Relaxed structures: KAg2FeV2O8

One point defect at a time was put into KAg2FeV2O8: K-on-Ag antisite; V-on-Ag antisite. The perfect cell has 42 atoms. Its lattice was held, and the atoms relaxed.

KAg2FeV2O8 (P-3), spin-polarized, not the ground state, relaxed in r2SCAN:
{"group": "P-3", "cell": {"a": 5.464, "c": 7.281}, "sites": [["Ag", "2d", "1/3", "2/3", 0.2806], ["Fe", "1b", 0, 0, 0.5], ["K", "1a", 0, 0, 0], ["O", "2d", "1/3", "2/3", 0.963], ["O", "6g", 0.0826, 0.3303, 0.6608], ["V", "2d", "1/3", "2/3", 0.7362]]}

KAg2FeV2O8 (P-3), spin-polarized, not the ground state, relaxed in PBEsol:
{"group": "P-3", "cell": {"a": 5.413, "c": 7.293}, "sites": [["Ag", "2d", "1/3", "2/3", 0.2724], ["Fe", "1b", 0, 0, 0.5], ["K", "1a", 0, 0, 0], ["O", "2d", "1/3", "2/3", 0.9615], ["O", "6g", 0.0729, 0.7441, 0.6601], ["V", "2d", "1/3", "2/3", 0.7343]]}

A neutral K-on-Ag antisite in KAg2FeV2O8 (P-3), 42-atom cell, spin-polarized, not the ground state, relaxed in r2SCAN:
{"group": "R3", "cell": {"a": 9.463, "c": 21.844}, "sites": [["Ag", "3a", 0, 0, 0.4291], ["Ag", "3a", 0, 0, 0.7631], ["Ag", "9b", 0.0011, 0.3334, 0.2385], ["Fe", "9b", 0.0015, 0.667, 0.1669], ["K", "3a", 0, 0, 0.1013], ["K", "9b", 0.0003, 0.6686, 0.9997], ["O", "3a", 0, 0, 0.323], ["O", "3a", 0, 0, 0.6573], ["O", "3a", 0, 0, 0.9854], ["O", "9b", 0.0032, 0.3348, 0.0108], ["O", "9b", 0.0323, 0.5144, 0.7807], ["O", "9b", 0.0453, 0.5225, 0.4457], ["O", "9b", 0.0493, 0.5333, 0.1106], ["O", "9b", 0.1898, 0.7171, 0.2228], ["O", "9b", 0.1925, 0.1404, 0.2198], ["O", "9b", 0.1936, 0.7227, 0.5518], ["V", "3a", 0, 0, 0.2476], ["V", "3a", 0, 0, 0.5816], ["V", "3a", 0, 0, 0.9103], ["V", "9b", 0.0017, 0.3403, 0.0865]]}

A neutral K-on-Ag antisite in KAg2FeV2O8 (P-3), 42-atom cell, spin-polarized, not the ground state, relaxed in PBEsol:
{"group": "R3", "cell": {"a": 9.376, "c": 21.878}, "sites": [["Ag", "3a", 0, 0, 0.4254], ["Ag", "3a", 0, 0, 0.7611], ["Ag", "9b", 0.0015, 0.3337, 0.2417], ["Fe", "9b", 0.0019, 0.6675, 0.1669], ["K", "3a", 0, 0, 0.0981], ["K", "9b", 0.0005, 0.6687, 0.9995], ["O", "3a", 0, 0, 0.3218], ["O", "3a", 0, 0, 0.6572], ["O", "3a", 0, 0, 0.9838], ["O", "9b", 0.0048, 0.334, 0.0117], ["O", "9b", 0.0366, 0.5153, 0.7824], ["O", "9b", 0.0526, 0.5273, 0.4458], ["O", "9b", 0.057, 0.54, 0.1103], ["O", "9b", 0.1912, 0.7225, 0.2233], ["O", "9b", 0.196, 0.726, 0.8855], ["O", "9b", 0.1962, 0.7298, 0.5508], ["V", "3a", 0, 0, 0.2463], ["V", "3a", 0, 0, 0.5814], ["V", "3a", 0, 0, 0.9087], ["V", "9b", 0.0015, 0.3418, 0.0875]]}

A neutral V-on-Ag antisite in KAg2FeV2O8 (P-3), 42-atom cell, spin-polarized, not the ground state, relaxed in r2SCAN:
{"group": "R3", "cell": {"a": 9.463, "c": 21.844}, "sites": [["Ag", "3a", 0, 0, 0.4305], ["Ag", "3a", 0, 0, 0.7589], ["Ag", "9b", 0.0011, 0.3337, 0.5708], ["Fe", "9b", 0.0011, 0.6653, 0.5014], ["K", "9b", 0.0203, 0.6819, 0.3317], ["O", "3a", 0, 0, 0.001], ["O", "3a", 0, 0, 0.3235], ["O", "3a", 0, 0, 0.6525], ["O", "9b", 0.012, 0.3413, 0.3449], ["O", "9b", 0.0573, 0.5231, 0.1154], ["O", "9b", 0.0599, 0.5345, 0.4438], ["O", "9b", 0.104, 0.5463, 0.7737], ["O", "9b", 0.1901, 0.1393, 0.8938], ["O", "9b", 0.1946, 0.1374, 0.2209], ["O", "9b", 0.1961, 0.726, 0.2176], ["V", "3a", 0, 0, 0.086], ["V", "3a", 0, 0, 0.2476], ["V", "3a", 0, 0, 0.5766], ["V", "3a", 0, 0, 0.9203], ["V", "9b", 0.0017, 0.3399, 0.4201]]}

A neutral V-on-Ag antisite in KAg2FeV2O8 (P-3), 42-atom cell, spin-polarized, not the ground state, relaxed in PBEsol:
{"group": "R3", "cell": {"a": 9.376, "c": 21.878}, "sites": [["Ag", "3a", 0, 0, 0.4284], ["Ag", "3a", 0, 0, 0.7548], ["Ag", "9b", 0.0005, 0.3321, 0.2403], ["Fe", "9b", 0.0068, 0.667, 0.5027], ["K", "9b", 0.022, 0.6816, 0.3317], ["O", "3a", 0, 0, 0.0016], ["O", "3a", 0, 0, 0.3229], ["O", "3a", 0, 0, 0.6509], ["O", "9b", 0.0157, 0.3475, 0.3454], ["O", "9b", 0.0605, 0.5271, 0.1152], ["O", "9b", 0.065, 0.5384, 0.4458], ["O", "9b", 0.1049, 0.222, 0.1058], ["O", "9b", 0.1947, 0.1372, 0.8939], ["O", "9b", 0.1959, 0.7272, 0.8871], ["O", "9b", 0.1969, 0.7302, 0.2162], ["V", "3a", 0, 0, 0.0842], ["V", "3a", 0, 0, 0.2469], ["V", "3a", 0, 0, 0.5749], ["V", "3a", 0, 0, 0.9202], ["V", "9b", 0.0035, 0.3415, 0.4207]]}
